Relaxed structures: NbAl3

In NbAl3, every Nb atom was replaced by Ti or V. Each began in the structure of NbAl3, and the atoms and the lattice relaxed within its symmetry.

NbAl3 (I4/mmm), relaxed in PW91 (Quantum ESPRESSO):
{"group": "I4/mmm", "cell": {"a": 3.85, "c": 8.64}, "sites": [["Al", "2b", 0, 0, 0.5], ["Al", "4d", 0, 0.5, 0.25], ["Nb", "2a", 0, 0, 0]]}

TiAl3 (I4/mmm), relaxed in PW91 (Quantum ESPRESSO):
{"group": "I4/mmm", "cell": {"a": 3.845, "c": 8.62}, "sites": [["Al", "2b", 0, 0, 0.5], ["Al", "4d", 0, 0.5, 0.25], ["Ti", "2a", 0, 0, 0]]}

TiAl3 (I4/mmm), relaxed in rSCAN (VASP):
{"group": "I4/mmm", "cell": {"a": 3.822, "c": 8.556}, "sites": [["Al", "2b", 0, 0, 0.5], ["Al", "4d", 0, 0.5, 0.25], ["Ti", "2a", 0, 0, 0]]}

VAl3 (I4/mmm), relaxed in PW91 (Quantum ESPRESSO):
{"group": "I4/mmm", "cell": {"a": 3.765, "c": 8.311}, "sites": [["Al", "2b", 0, 0, 0.5], ["Al", "4d", 0, 0.5, 0.25], ["V", "2a", 0, 0, 0]]}

VAl3 (I4/mmm), relaxed in rSCAN (VASP):
{"group": "I4/mmm", "cell": {"a": 3.74, "c": 8.236}, "sites": [["Al", "2b", 0, 0, 0.5], ["Al", "4d", 0, 0.5, 0.25], ["V", "2a", 0, 0, 0]]}

VAl3 (I4/mmm), held on the lattice of NbAl3, relaxed in PBEsol (GPAW):
{"group": "I4/mmm", "cell": {"a": 3.826, "c": 8.573}, "sites": [["Al", "2b", 0, 0, 0.5], ["Al", "4d", 0, 0.5, 0.25], ["V", "2a", 0, 0, 0]]}

VAl3 (I4/mmm), held on the lattice of NbAl3, relaxed in PW91 (Quantum ESPRESSO):
{"group": "I4/mmm", "cell": {"a": 3.85, "c": 8.641}, "sites": [["Al", "2b", 0, 0, 0.5], ["Al", "4d", 0, 0.5, 0.25], ["V", "2a", 0, 0, 0]]}

VAl3 (I4/mmm), held on the lattice of NbAl3, relaxed in rSCAN (VASP):
{"group": "I4/mmm", "cell": {"a": 3.829, "c": 8.576}, "sites": [["Al", "2b", 0, 0, 0.5], ["Al", "4d", 0, 0.5, 0.25], ["V", "2a", 0, 0, 0]]}
